Crystal record: Pd3As2Se2 (C2/m)

The starting structure is that of Pd3Bi2Se2 (C2/m), with Bi replaced by As.

We optimised the atoms and lattice with plane-wave PBEsol in VASP, keeping the symmetry. For comparison we relaxed it with the machine-learned potential MACE-MPA-0.

Computing times, on virtual CPUs of a shared server
Method | k-points | One run
PBEsol (VASP) | 6×6×6 | 3.1 min on 6 CPUs
MACE-MPA-0 | n/a | under 1 s on 1 CPU
One run is the wall time to compute the 14-atom cell from scratch, at fixed geometry with those k-points, plus any analysis of its bands, orbitals and charges, which differs between methods.

The density of states is a broadened average over interpolated bands, and can be 20% or more from the value at the Fermi level itself. The k-mesh alone can make changes of about 3% in the density of states, so its trend here is hardly resolved.

Formation energy (eV/atom): PBEsol gives −0.265, MACE-MPA-0 gives −0.236
Volume per atom (Å³): PBEsol gives 18.25, MACE-MPA-0 gives 19.68
Bulk modulus (GPa): MACE-MPA-0 gives 44
Density of states within 0.4 eV of E_F (states/eV per atom): PBEsol gives 0.39

It has no band gap in PBEsol.

At 0 K, MACE-MPA-0 finds a vibration that is very soft or unstable.

The crystal is monoclinic (C2/m). Its primitive cell in extended XYZ format, in Å:
14
Lattice="-3.9963 -3.7889 4.0548 3.9963 -3.7889 4.0548 0 7.8846 -0.0033" pbc="T T T"
As 0 0.311 2.003
As 0 -0.004 6.104
As 0 3.789 1.279
As 0 -3.482 6.827
Se 1.527 2.604 4.381
Se -1.527 2.604 4.381
Se -1.527 -2.298 3.725
Se 1.527 -2.298 3.725
Pd -1.998 2.048 2.026
Pd 1.998 2.048 2.026
Pd 0 6.342 0.331
Pd 0 -6.035 7.776
Pd 1.488 0.153 4.053
Pd -1.488 0.153 4.053